Relaxed structures: KBrF4

In KBrF4, every Br atom was replaced by Cl or I. Each began in the structure of KBrF4, and the atoms and the lattice relaxed within its symmetry.

KBrF4 (I4/mcm), relaxed in r2SCAN (VASP) (doubtful):
{"group": "I4/mcm", "cell": {"a": 6.142, "c": 11.057}, "sites": [["Br", "4d", 0, 0.5, 0], ["F", "16l", 0.156, 0.344, 0.1227], ["K", "4a", 0, 0, 0.25]]}

KClF4 (I4/mcm), relaxed in PBEsol (Quantum ESPRESSO):
{"group": "I4/mcm", "cell": {"a": 6.12, "c": 10.779}, "sites": [["Cl", "4d", 0, 0.5, 0], ["F", "16l", 0.1487, 0.3513, 0.119], ["K", "4a", 0, 0, 0.25]]}

KIF4 (I4/mcm), relaxed in r2SCAN (VASP) (doubtful):
{"group": "I4/mcm", "cell": {"a": 6.308, "c": 11.346}, "sites": [["F", "16l", 0.1598, 0.3402, 0.1285], ["I", "4d", 0, 0.5, 0], ["K", "4a", 0, 0, 0.25]]}

KIF4 (I4/mcm), relaxed in PBEsol (Quantum ESPRESSO):
{"group": "I4/mcm", "cell": {"a": 6.315, "c": 11.482}, "sites": [["F", "16l", 0.1604, 0.3396, 0.1271], ["I", "4d", 0, 0.5, 0], ["K", "4a", 0, 0, 0.25]]}

KClF4 (I4/mcm), held on the lattice of KBrF4, relaxed in r2SCAN (VASP) (doubtful):
{"group": "I4/mcm", "cell": {"a": 6.142, "c": 11.056}, "sites": [["Cl", "4d", 0, 0.5, 0], ["F", "16l", 0.148, 0.352, 0.1165], ["K", "4a", 0, 0, 0.25]]}

KClF4 (I4/mcm), held on the lattice of KBrF4, relaxed in PBEsol (Quantum ESPRESSO):
{"group": "I4/mcm", "cell": {"a": 6.182, "c": 11.118}, "sites": [["Cl", "4d", 0, 0.5, 0], ["F", "16l", 0.147, 0.353, 0.116], ["K", "4a", 0, 0, 0.25]]}
